Magnetic moments of V3Sn2O9 (Cc)

The starting structure is that of V3Pb2O9 (Cc), with Pb replaced by Sn.

Method
VASP relaxed the atoms and the lattice in PBE+U, with PBE PAW potentials (O, V_pv, Sn_d), a 520 eV cutoff, Gaussian smearing of 0.05 eV, U = 3.25 eV on V d and 4×4×4 k-points along the computed cell's own vectors. r2SCAN was run once at that geometry, with no U, from the same starting spins. The spins are collinear and spin–orbit coupling is left out, so no moment has an orbital part. An atom's moment is the part within a sphere round it, so the atoms' moments needn't add up to the cell's. In a test, such moments on V to Ni lay typically 0.2 to 0.4 μB from measured ordered moments. In a test, a search of spin orders like the one below ended with antiparallel spins for three in four known antiferromagnets, and with parallel ones for seven in eight ferromagnets.

Computing times, on virtual CPUs of a shared Intel Xeon server
Method | k-points | Work | Runs | Total CPU time
PBE+U (VASP) | 4×4×4 | 1 cell of 28 atoms, relaxed | 3 | 4.8 h
r2SCAN (VASP) | 4×4×4 | 1 cell of 28 atoms, fixed geometry | 1 | 3.5 h
A total includes any relaxation, mostly from another method's geometry, and further runs for band edges, spin states, other properties or references, whose cells and meshes can differ.

The PBE+U formation energy is against the pure elements, each relaxed by the same method but with no U on V. It includes the fitted corrections of Wang et al. (2021) that the Materials Project uses: −0.687 eV for each O and −1.700 eV for each V. In a test on known compounds, such values lay typically 0.05 eV per atom from measured enthalpies, and over 0.18 in one case of ten. It doesn't show whether the crystal is stable against other compounds.

Structure
The crystal is monoclinic, Cc (No. 9), with a = 7.953 Å, b = 16.766 Å, c = 7.182 Å, β = 120.4°. These and the sites are of the conventional cell, and the computed one has 28 atoms.

Element | Site | Position | Spin moment in PBE+U (μB) | Spin moment in r2SCAN (μB)
O | 4a | 0.1689, 0.2207, 0.9482 | −0.01 | −0.01
O | 4a | 0.3535, 0.7326, 0.0371 | 0.00 | 0.00
O | 4a | 0.0097, 0.2187, 0.4959 | −0.10 | −0.13
O | 4a | 0.1792, 0.4796, 0.4642 | 0.00 | 0.00
O | 4a | 0.1244, 0.1070, 0.2165 | 0.00 | 0.00
O | 4a | 0.3725, 0.3935, 0.2646 | 0.00 | 0.00
O | 4a | 0.1745, 0.6357, 0.2439 | 0.00 | 0.00
O | 4a | 0.3753, 0.0138, 0.0352 | 0.00 | 0.00
O | 4a | 0.3760, 0.1386, 0.7672 | −0.01 | 0.00
V | 4a | 0.2935, 0.7474, 0.2772 | 1.05 | 1.02
V | 4a | 0.0239, 0.5784, 0.0030 | 0.02 | 0.03
V | 4a | 0.0046, 0.1674, 0.9901 | 0.04 | 0.05
Sn | 4a | 0.4243, 0.4393, 0.0204 | 0.00 | −0.01
Sn | 4a | 0.4237, 0.1183, 0.4812 | 0.00 | 0.00

Results
Net spin moment of the 28-atom cell: PBE+U gives 2.00 μB, r2SCAN gives 1.99 μB
Formation energy: PBE+U gives −2.173 eV/atom
Volume: PBE+U gives 14.75 Å³ per atom

In PBE+U the state given has parallel spins, and a gap at the computed k-points. Its spins started with sizes of 3 μB on V. The crystal was first relaxed from a start with parallel spins, and one other pattern of signs was then tried at that geometry. The first state is the one given. The other had antiparallel spins that cancel, and lay within 1 meV per atom of V of it, above or below. So small a difference leaves the true order open. The relaxation kept the symmetry of the atoms and their starting spins. Any distortions of under 0.02 Å were then averaged out.